Relaxed structures: MoFeGa

One point defect at a time was put into MoFeGa: Fe vacancy (next to 2 Fe, 6 Ga and 3 Mo); Mo vacancy. The perfect cell has 27 atoms. Its lattice was held, and the atoms relaxed.

MoFeGa (P-62m), relaxed in PBEsol (our DFT code):
{"group": "P-62m", "cell": {"a": 6.965, "c": 2.762}, "sites": [["Fe", "1a", 0, 0, 0], ["Fe", "2d", "1/3", "2/3", 0.5], ["Ga", "3g", 0, 0.2953, 0.5], ["Mo", "3f", 0, 0.6352, 0]]}

A neutral Fe vacancy (next to 2 Fe, 6 Ga and 3 Mo) in MoFeGa (P-62m), 27-atom cell, spin-polarized, relaxed in PBEsol (our DFT code):
{"group": "P-62m", "cell": {"a": 6.965, "c": 8.287}, "sites": [["Fe", "2d", "1/3", "2/3", 0.5], ["Fe", "2e", 0, 0, 0.3437], ["Fe", "4h", "1/3", "2/3", 0.1711], ["Ga", "3g", 0, 0.7008, 0.5], ["Ga", "6i", 0, 0.7295, 0.1567], ["Mo", "3f", 0, 0.3914, 0], ["Mo", "6i", 0, 0.3659, 0.3315]]}

A neutral Fe vacancy (next to 2 Fe, 6 Ga and 3 Mo) in MoFeGa (P-62m), 27-atom cell, spin-polarized, relaxed in r2SCAN (VASP) (doubtful):
{"group": "P-62m", "cell": {"a": 6.996, "c": 8.329}, "sites": [["Fe", "2d", "1/3", "2/3", 0.5], ["Fe", "2e", 0, 0, 0.36], ["Fe", "4h", "1/3", "2/3", 0.1751], ["Ga", "3g", 0, 0.6928, 0.5], ["Ga", "6i", 0, 0.7348, 0.1554], ["Mo", "3f", 0, 0.3888, 0], ["Mo", "6i", 0, 0.3637, 0.3294]]}

A neutral Mo vacancy in MoFeGa (P-62m), 27-atom cell, spin-polarized, relaxed in PBEsol (our DFT code):
{"group": "Amm2", "cell": {"a": 8.287, "b": 12.064, "c": 6.965}, "sites": [["Fe", "2a", 0, 0, 0.9687], ["Fe", "4c", 0.3263, 0, 0.0031], ["Fe", "4e", 0.5, 0.1655, 0.5015], ["Fe", "8f", 0.1795, 0.1705, 0.5024], ["Ga", "2b", 0.5, 0, 0.7106], ["Ga", "4c", 0.1601, 0, 0.6842], ["Ga", "4e", 0.5, 0.1471, 0.1487], ["Ga", "8f", 0.1569, 0.1417, 0.1552], ["Mo", "4c", 0.3278, 0, 0.3696], ["Mo", "4d", 0, 0.1826, 0.8162], ["Mo", "8f", 0.3281, 0.182, 0.8198]]}

A neutral Mo vacancy in MoFeGa (P-62m), 27-atom cell, spin-polarized, relaxed in r2SCAN (VASP) (doubtful):
{"group": "Amm2", "cell": {"a": 8.329, "b": 12.118, "c": 6.996}, "sites": [["Fe", "2a", 0, 0, 0.0062], ["Fe", "4c", 0.2922, 0, 0.9979], ["Fe", "4e", 0.5, 0.1665, 0.5051], ["Fe", "8f", 0.1852, 0.167, 0.4986], ["Ga", "2b", 0.5, 0, 0.7189], ["Ga", "4c", 0.1574, 0, 0.6849], ["Ga", "4e", 0.5, 0.1401, 0.1397], ["Ga", "8f", 0.1596, 0.1517, 0.1571], ["Mo", "4c", 0.3299, 0, 0.3592], ["Mo", "4d", 0, 0.1784, 0.8238], ["Mo", "8f", 0.3314, 0.1813, 0.8166]]}
